Relaxed structures: Ga2AsSb

In Ga2AsSb, every Ga atom was replaced by B, Al or In. Each began in the structure of Ga2AsSb, and the atoms and the lattice relaxed within its symmetry.

Al2AsSb (R3m), held on the lattice of Ga2AsSb, relaxed in PBEsol (VASP):
{"group": "R3m", "cell": {"a": 4.169, "c": 20.445}, "sites": [["Al", "3a", 0, 0, 0.5057], ["Al", "3a", 0, 0, 0.9946], ["As", "3a", 0, 0, 0.6257], ["Sb", "3a", 0, 0, 0.124]]}
